Relaxed structures: Cs2TlVSe4

A uniaxial stress strained Cs2TlVSe4 along [110]. Positive strain is tensile. Indices refer to the conventional cell of the ordered crystal (I-42m). The atoms and the rest of the lattice relaxed, so that the only stress is the imposed one.

Cs2TlVSe4 (I-42m), relaxed in LDA (GPAW):
{"group": "I-42m", "cell": {"a": 8.265, "c": 7.48}, "sites": [["Cs", "4c", 0, 0.5, 0], ["Se", "8i", 0.1525, 0.1525, 0.6866], ["Tl", "2a", 0, 0, 0], ["V", "2b", 0, 0, 0.5]]}

Cs2TlVSe4 (I-42m), relaxed in r2SCANh (our DFT code):
{"group": "I-42m", "cell": {"a": 8.6, "c": 7.781}, "sites": [["Cs", "4c", 0, 0.5, 0], ["Se", "8i", 0.1489, 0.1489, 0.6776], ["Tl", "2a", 0, 0, 0], ["V", "2b", 0, 0, 0.5]]}

Cs2TlVSe4 (I-42m), -0.75% uniaxial strain along [110], relaxed in HSE06 (our DFT code):
{"group": "Fmm2", "cell": {"a": 12.157, "b": 12.343, "c": 7.828}, "sites": [["Cs", "8b", 0.25, 0.25, 0.0038], ["Se", "8c", 0, 0.1466, 0.3228], ["Se", "8d", 0.1485, 0, 0.6747], ["Tl", "4a", 0, 0, 0.999], ["V", "4a", 0, 0, 0.4986]]}

Cs2TlVSe4 (I-42m), -1.5% uniaxial strain along [110], relaxed in HSE06 (our DFT code):
{"group": "Fmm2", "cell": {"a": 12.065, "b": 12.428, "c": 7.83}, "sites": [["Cs", "8b", 0.25, 0.25, 0.0072], ["Se", "8c", 0, 0.1458, 0.3216], ["Se", "8d", 0.1494, 0, 0.6734], ["Tl", "4a", 0, 0, 0.9982], ["V", "4a", 0, 0, 0.4974]]}

Cs2TlVSe4 (I-42m), -1.5% uniaxial strain along [110], relaxed in PBEsol (our DFT code):
{"group": "Fmm2", "cell": {"a": 11.751, "b": 12.103, "c": 7.641}, "sites": [["Cs", "8b", 0.25, 0.25, 0.006], ["Se", "8c", 0, 0.1491, 0.315], ["Se", "8d", 0.1531, 0, 0.6809], ["Tl", "4a", 0, 0, 0.9983], ["V", "4a", 0, 0, 0.4979]]}

Cs2TlVSe4 (I-42m), -1.5% uniaxial strain along [110], relaxed in r2SCAN (our DFT code):
{"group": "Fmm2", "cell": {"a": 11.986, "b": 12.338, "c": 7.788}, "sites": [["Cs", "8b", 0.25, 0.25, 0.0062], ["Se", "8c", 0, 0.1475, 0.3192], ["Se", "8d", 0.1512, 0, 0.6765], ["Tl", "4a", 0, 0, 0.9985], ["V", "4a", 0, 0, 0.4978]]}

Cs2TlVSe4 (I-42m), -1.5% uniaxial strain along [110], relaxed in LDA (GPAW):
{"group": "Fmm2", "cell": {"a": 11.514, "b": 11.859, "c": 7.482}, "sites": [["Cs", "8b", 0.25, 0.25, 0.0057], ["Se", "8c", 0, 0.1505, 0.3116], ["Se", "8d", 0.1546, 0, 0.6846], ["Tl", "4a", 0, 0, 0.9982], ["V", "4a", 0, 0, 0.4982]]}

Cs2TlVSe4 (I-42m), -1.5% uniaxial strain along [110], relaxed in r2SCANh (our DFT code):
{"group": "Fmm2", "cell": {"a": 11.979, "b": 12.334, "c": 7.784}, "sites": [["Cs", "8b", 0.25, 0.25, 0.0063], ["Se", "8c", 0, 0.1471, 0.3202], ["Se", "8d", 0.1508, 0, 0.6753], ["Tl", "4a", 0, 0, 0.9985], ["V", "4a", 0, 0, 0.4977]]}

Cs2TlVSe4 (I-42m), -2.25% uniaxial strain along [110], relaxed in HSE06 (our DFT code):
{"group": "Fmm2", "cell": {"a": 11.973, "b": 12.511, "c": 7.832}, "sites": [["Cs", "8b", 0.25, 0.25, 0.0104], ["Se", "8c", 0, 0.1451, 0.3206], ["Se", "8d", 0.1504, 0, 0.6722], ["Tl", "4a", 0, 0, 0.9975], ["V", "4a", 0, 0, 0.4962]]}

Cs2TlVSe4 (I-42m), -2.25% uniaxial strain along [110], relaxed in PBEsol (our DFT code):
{"group": "Fmm2", "cell": {"a": 11.662, "b": 12.188, "c": 7.643}, "sites": [["Cs", "8b", 0.25, 0.25, 0.0089], ["Se", "8c", 0, 0.1482, 0.3141], ["Se", "8d", 0.1542, 0, 0.6798], ["Tl", "4a", 0, 0, 0.9976], ["V", "4a", 0, 0, 0.4969]]}

Cs2TlVSe4 (I-42m), -2.25% uniaxial strain along [110], relaxed in r2SCAN (our DFT code):
{"group": "Fmm2", "cell": {"a": 11.895, "b": 12.421, "c": 7.791}, "sites": [["Cs", "8b", 0.25, 0.25, 0.0092], ["Se", "8c", 0, 0.1467, 0.3182], ["Se", "8d", 0.1523, 0, 0.6753], ["Tl", "4a", 0, 0, 0.9978], ["V", "4a", 0, 0, 0.4967]]}

Cs2TlVSe4 (I-42m), -2.25% uniaxial strain along [110], relaxed in LDA (GPAW):
{"group": "Fmm2", "cell": {"a": 11.426, "b": 11.944, "c": 7.485}, "sites": [["Cs", "8b", 0.25, 0.25, 0.0084], ["Se", "8c", 0, 0.1495, 0.3107], ["Se", "8d", 0.1557, 0, 0.6835], ["Tl", "4a", 0, 0, 0.9976], ["V", "4a", 0, 0, 0.4972]]}

Cs2TlVSe4 (I-42m), -2.25% uniaxial strain along [110], relaxed in r2SCANh (our DFT code):
{"group": "Fmm2", "cell": {"a": 11.888, "b": 12.418, "c": 7.787}, "sites": [["Cs", "8b", 0.25, 0.25, 0.0094], ["Se", "8c", 0, 0.1463, 0.3192], ["Se", "8d", 0.1518, 0, 0.6741], ["Tl", "4a", 0, 0, 0.9978], ["V", "4a", 0, 0, 0.4966]]}

Cs2TlVSe4 (I-42m), -2.25% uniaxial strain along [110], other dimensions held, relaxed in HSE06 (our DFT code):
{"group": "Fmm2", "cell": {"a": 11.973, "b": 12.249, "c": 7.827}, "sites": [["Cs", "8b", 0.25, 0.25, 0.0052], ["Se", "8c", 0, 0.1474, 0.3216], ["Se", "8d", 0.1502, 0, 0.6748], ["Tl", "4a", 0, 0, 0.9988], ["V", "4a", 0, 0, 0.4981]]}

Cs2TlVSe4 (I-42m), -2.25% uniaxial strain along [110], other dimensions held, relaxed in PBEsol (our DFT code):
{"group": "Fmm2", "cell": {"a": 11.662, "b": 11.93, "c": 7.638}, "sites": [["Cs", "8b", 0.25, 0.25, 0.0045], ["Se", "8c", 0, 0.1507, 0.3146], ["Se", "8d", 0.1538, 0, 0.6822], ["Tl", "4a", 0, 0, 0.9988], ["V", "4a", 0, 0, 0.4985]]}

Cs2TlVSe4 (I-42m), -2.25% uniaxial strain along [110], other dimensions held, relaxed in r2SCAN (our DFT code):
{"group": "Fmm2", "cell": {"a": 11.895, "b": 12.169, "c": 7.785}, "sites": [["Cs", "8b", 0.25, 0.25, 0.0047], ["Se", "8c", 0, 0.149, 0.3189], ["Se", "8d", 0.152, 0, 0.6778], ["Tl", "4a", 0, 0, 0.9988], ["V", "4a", 0, 0, 0.4983]]}

Cs2TlVSe4 (I-42m), -2.25% uniaxial strain along [110], other dimensions held, relaxed in LDA (GPAW):
{"group": "Fmm2", "cell": {"a": 11.426, "b": 11.689, "c": 7.48}, "sites": [["Cs", "8b", 0.25, 0.25, 0.0041], ["Se", "8c", 0, 0.152, 0.3111], ["Se", "8d", 0.1553, 0, 0.686], ["Tl", "4a", 0, 0, 0.9988], ["V", "4a", 0, 0, 0.4987]]}

Cs2TlVSe4 (I-42m), -2.25% uniaxial strain along [110], other dimensions held, relaxed in r2SCANh (our DFT code):
{"group": "Fmm2", "cell": {"a": 11.888, "b": 12.162, "c": 7.781}, "sites": [["Cs", "8b", 0.25, 0.25, 0.0048], ["Se", "8c", 0, 0.1486, 0.32], ["Se", "8d", 0.1516, 0, 0.6766], ["Tl", "4a", 0, 0, 0.9989], ["V", "4a", 0, 0, 0.4983]]}
